Computed properties of HfTiLiCuSn4 (Pmm2)

This crystal was modelled from HfZrCu2Sn4 (P4mm) by making a 1 + 1 superlattice of Cu and Ag (100) planes, then replacing Ag by Li, then replacing Zr by Ti.

Method
The geometry is from r2SCAN (VASP, 520 eV cutoff) under symmetry constraints. Values from PBEsol (GPAW) and the machine-learned potential PET-OMat-S follow a separate relaxation.

Computing times, on virtual CPUs of a shared Intel Xeon server
Method | k-points | One run
r2SCAN (VASP) | 10×10×4 | not given
PBEsol (GPAW) | 10×10×4 | 2.1 min on 6 CPUs
rSCAN (VASP) | 10×10×4 | not given
PET-OMat-S | n/a | under 1 s on 1 CPU
One run is the wall time to compute the 8-atom cell from scratch, at fixed geometry with those k-points, plus any analysis of its bands, orbitals and charges, which differs between methods.

Optical values are for the mean permittivity over polarisations, from direct transitions, broadened by 0.1 eV or more, and lack excitons, local fields and phonons. They have a k-mesh of their own (14×14×6), which can leave them a few per cent off. Free electrons have Gaussian fillings of 0.2 eV here, and an assumed damping of 0.1 eV. In tests on known metals, the reflectance of orange or red light was typically 5 points off, but up to 30 in coloured ones such as copper and gold. In tests on known crystals, the index and extinction at 193 nm were typically 0.1 off, and at times 0.6. The density of states is a broadened average over interpolated bands, and can be 20% or more from the value at the Fermi level itself.

Properties
Formation energy (eV/atom): r2SCAN gives −0.212, PBEsol gives −0.283, PET-OMat-S gives −0.217
Volume per atom (Å³): r2SCAN gives 19.45, PBEsol gives 18.98, PET-OMat-S gives 19.78
Reflectance at 589 nm (%): r2SCAN gives 54.3, PBEsol gives 54.6
Refractive index at 589 nm: r2SCAN gives 3.49, PBEsol gives 3.55
Extinction coefficient at 193 nm: r2SCAN gives 2.57, PBEsol gives 2.54
Bulk modulus (GPa): PET-OMat-S gives 81
Density of states at E_F (states/eV per atom): r2SCAN gives 0.52, PBEsol gives 0.55

It has no band gap in r2SCAN, and the states at the Fermi level are mainly Ti d, Sn p and Hf d.

Stability
At 0 K, PET-OMat-S finds no imaginary vibration in a supercell of 32 atoms.

Structure
data_HfTiLiCuSn4
_symmetry_space_group_name_H-M 'Pmm2'
_symmetry_Int_Tables_number 25
_cell_length_a 4.103
_cell_length_b 4.122
_cell_length_c 9.199
_cell_angle_alpha 90
_cell_angle_beta 90
_cell_angle_gamma 90
loop_
_atom_site_label
_atom_site_fract_x
_atom_site_fract_y
_atom_site_fract_z
Li1 0 0.5 0.2522
Cu1 0.5 0 0.2489
Ti1 0.5 0.5 0.5018
Sn1 0 0 0.4275
Sn2 0.5 0.5 0.072
Sn3 0 0.5 0.7399
Sn4 0.5 0 0.7403
Hf1 0 0 0.992